Trigonal Li8MnZnSi3 from first principles

The starting structure is that of Li8Zn2Ge3 (R3c), with the Zn on one of its sites replaced by Mn, and Ge replaced by Si.

Method
VASP relaxed the atoms and the lattice in PBE, with PBE PAW potentials (Li_sv, Si, Mn_pv, Zn), a 520 eV cutoff, Gaussian smearing of 0.1 eV and 4×4×4 k-points along the computed cell's own vectors. The spins are collinear and spin–orbit coupling is left out, so no moment has an orbital part. An atom's moment is the part within a sphere round it, so the atoms' moments needn't add up to the cell's. In a test, such moments on V to Ni lay typically 0.2 to 0.4 μB from measured ordered moments. In a test, a search of spin orders like the one below ended with antiparallel spins for three in four known antiferromagnets, and with parallel ones for seven in eight ferromagnets.

Computing times, on virtual CPUs of a shared Intel Xeon server
Method | k-points | Work | Runs | Total CPU time
PBE (VASP) | 4×4×4 | 1 cell of 26 atoms, relaxed | 8 | 2.4 h
A total includes any relaxation, mostly from another method's geometry, and further runs for band edges, spin states, other properties or references, whose cells and meshes can differ.

The PBE formation energy is against the pure elements, each relaxed by the same method, and has no fitted corrections. In a test on known compounds, such values lay typically 0.05 eV per atom from measured enthalpies, and over 0.18 in one case of ten. It doesn't show whether the crystal is stable against other compounds.

Structure
The crystal is trigonal (R3c). Its 26-atom cell in JSON:
{"lattice_angstrom": [[3.7261, 2.1513, 7.8717], [-3.7261, 2.1513, 7.8717], [0.0, -4.3025, 7.8717]], "species": ["Li", "Li", "Li", "Li", "Li", "Li", "Li", "Li", "Li", "Li", "Li", "Li", "Li", "Li", "Li", "Li", "Si", "Si", "Si", "Si", "Si", "Si", "Mn", "Mn", "Zn", "Zn"], "fractional": [[0.0913, 0.4578, 0.7917], [0.4578, 0.7917, 0.0913], [0.7917, 0.0913, 0.4578], [0.5913, 0.2917, 0.9578], [0.9578, 0.5913, 0.2917], [0.2917, 0.9578, 0.5913], [0.3898, 0.0784, 0.6984], [0.0784, 0.6984, 0.3898], [0.6984, 0.3898, 0.0784], [0.8898, 0.1984, 0.5784], [0.5784, 0.8898, 0.1984], [0.1984, 0.5784, 0.8898], [0.0688, 0.0688, 0.0688], [0.5688, 0.5688, 0.5688], [0.9617, 0.9617, 0.9617], [0.4617, 0.4617, 0.4617], [0.9893, 0.3399, 0.6748], [0.3399, 0.6748, 0.9893], [0.6748, 0.9893, 0.3399], [0.4893, 0.1748, 0.8399], [0.8399, 0.4893, 0.1748], [0.1748, 0.8399, 0.4893], [0.6879, 0.6879, 0.6879], [0.1879, 0.1879, 0.1879], [0.3282, 0.3282, 0.3282], [0.8282, 0.8282, 0.8282]]}

Spin moments in μB, in the same order of atoms:
PBE: 0.00 0.00 0.00 0.00 0.00 0.00 0.00 0.00 0.00 0.00 0.00 0.00 0.00 0.00 0.01 −0.01 −0.03 −0.03 −0.03 0.03 0.03 0.03 3.54 −3.54 0.05 −0.05

Results
Property | Method and value
Net spin moment of the 26-atom cell | PBE gives 0.00 μB
Formation energy | PBE gives −0.224 eV/atom
Volume | PBE gives 14.56 Å³ per atom

In PBE the state given has antiparallel spins that cancel, and no gap or one of under 0.1 eV. Its spins started with sizes of 4 μB on Mn. The crystal was first relaxed from a start with parallel spins, and one other pattern of signs was then tried at that geometry. That lay 52 meV per atom of Mn below the first state, so it was relaxed in its turn and is the one given. The first had parallel spins, with a net moment of 8.17 μB for this cell. An order that wasn't tried may lie lower. The relaxation kept the symmetry of the atoms and their starting spins. Any distortions of under 0.02 Å were then averaged out.